Relaxed structures: GeSe2

One point defect at a time was put into a sheet of GeSe2: Ge vacancy; Se-on-Ge antisite. The perfect cell has 36 atoms. Its lattice was held, and the atoms relaxed.

A neutral Ge vacancy in a sheet of GeSe2, 36-atom cell, relaxed in PBE (GPAW):
35
Lattice="-7.4186 11.1279 0 -7.4186 -11.1279 0 0 0 16.0338" pbc="T T F"
Se -7.67 -9.272 5.533
Se -3.983 1.907 6.04
Se -7.467 9.048 6.13
Se -10.922 -5.3 6.335
Se -3.887 -2.22 6.279
Se -7.298 5.389 6.493
Se -7.579 -1.809 6.631
Se -7.014 -5.524 6.72
Se -7.598 1.801 6.737
Se -11.228 -1.164 6.793
Se -11.045 4.726 6.941
Ge -1.814 2.034 7.088
Se -11.237 2.324 7.174
Ge -1.905 -2.128 7.613
Ge -9.097 -5.572 7.906
Ge -13.294 -1.8 7.911
Ge -5.484 1.95 7.873
Ge -5.345 5.633 7.894
Ge -5.582 -1.876 8.014
Ge -8.98 5.304 8.212
Ge -9.355 -1.821 8.259
Ge -9.221 1.873 8.472
Ge -5.647 -5.648 8.721
Se -1.696 -0.067 9.001
Se -9.112 -7.681 9.054
Se -14.129 -0.004 9.295
Se -5.033 0.083 9.353
Se -5.277 3.795 9.424
Se -9.31 7.362 9.375
Se -5.593 7.492 9.41
Se -9.334 -3.827 9.592
Se -5.507 -3.47 9.758
Se -9.254 -0.061 9.92
Se -8.932 3.709 9.981
Se -5.681 -7.043 10.444

A neutral Se-on-Ge antisite in a sheet of GeSe2, 36-atom cell, relaxed in PBE (GPAW):
36
Lattice="-7.4186 11.1279 0 -7.4186 -11.1279 0 0 0 16.0338" pbc="T T F"
Se -7.485 -9.273 6.387
Se -11.062 1.855 6.387
Se -7.406 1.855 6.425
Se -3.722 1.855 6.425
Se -11.119 -5.561 6.468
Se -7.392 -5.569 6.522
Se -3.736 -5.569 6.522
Se -7.428 -1.857 6.468
Se -3.7 -1.857 6.468
Se -11.155 -1.85 6.522
Se -7.428 5.567 6.468
Se -7.392 9.278 6.522
Ge -9.276 -5.561 8.017
Ge -9.271 -1.857 8.017
Ge -1.857 -1.857 8.017
Ge -5.564 -1.825 7.997
Ge -9.246 1.855 7.963
Ge -5.564 1.855 7.968
Ge -1.882 1.855 7.963
Ge -5.564 5.534 7.997
Ge -9.271 5.567 8.017
Ge -5.564 -5.514 8.092
Ge -12.983 -1.905 8.092
Se -12.983 1.855 8.067
Se -9.273 -7.441 9.522
Se -9.274 0.022 9.522
Se -5.564 0.028 9.519
Se -1.854 0.022 9.522
Se -9.274 3.687 9.522
Se -5.564 3.681 9.519
Se -9.273 -3.709 9.558
Se -5.564 -3.626 9.574
Se -5.564 7.336 9.574
Se -9.273 7.419 9.558
Se -5.564 -7.267 9.714
Se -12.983 -0.152 9.714
